Crystal record: Re3Co4Si (I4/mmm)

This crystal was built from Mn3Co4Si (I4/mmm) by replacing Mn by Re.

Method
VASP relaxed the cell in PBEsol, with PBE PAW potentials (Si, Co, Re), a 500 eV cutoff, Gaussian smearing of 0.1 eV. That geometry also served for r2SCAN (VASP) and v2-sregTM (VASP). A copy was also relaxed with the machine-learned potential MACE-MPA-0.

Computing times, on virtual CPUs of a shared Intel Xeon server
Method | k-points | One run
PBEsol (VASP) | 10×10×10 | 4.1 min on 4 CPUs
r2SCAN (VASP) | 10×10×10 | 5.7 min on 12 CPUs
v2-sregTM (VASP) | 10×10×10 | 5.8 min on 12 CPUs
MACE-MPA-0 | n/a | under 1 s on 1 CPU
One run is the wall time to compute the 8-atom cell from scratch, at fixed geometry with those k-points, plus any analysis of its bands, orbitals and charges, which differs between methods.

The cell's proportions changed by 41% as it relaxed. v2-sregTM is a simplified and regularised form of Tao and Mo's meta-GGA. The density of states is a broadened average over interpolated bands, and can be 20% or more from the value at the Fermi level itself. The spins were started parallel, and another order may lie lower.

Structure
The crystal is tetragonal (I4/mmm). Its primitive cell in POSCAR format:
Re3Co4Si
1.0
-3.6237 0 0
0 3.6237 0
1.8118 -1.8118 -7.2432
Si Re Co
1 3 4
Direct
0.5 0.5 0
0 0 0
0.7462 0.7462 0.4925
0.2538 0.2538 0.5075
0.8771 0.3771 0.7541
0.1229 0.6229 0.2459
0.3771 0.8771 0.7541
0.6229 0.1229 0.2459

Stability
At 0 K, MACE-MPA-0 finds a vibration that is very soft or unstable.

Properties
Property | Method and value
Formation energy (eV/atom) | PBEsol gives −0.046, MACE-MPA-0 gives −0.032
Spin moment per atom (μB) | PBEsol gives 0.05, r2SCAN gives 0.45, v2-sregTM gives 0.22
Volume per atom (Å³) | PBEsol gives 11.89, MACE-MPA-0 gives 12.19
Bulk modulus (GPa) | MACE-MPA-0 gives 265
Density of states at E_F (states/eV per atom) | PBEsol gives 1.25, r2SCAN gives 0.83, v2-sregTM gives 1.05

It has no band gap in PBEsol, and the states at the Fermi level are mainly Co d and Re d.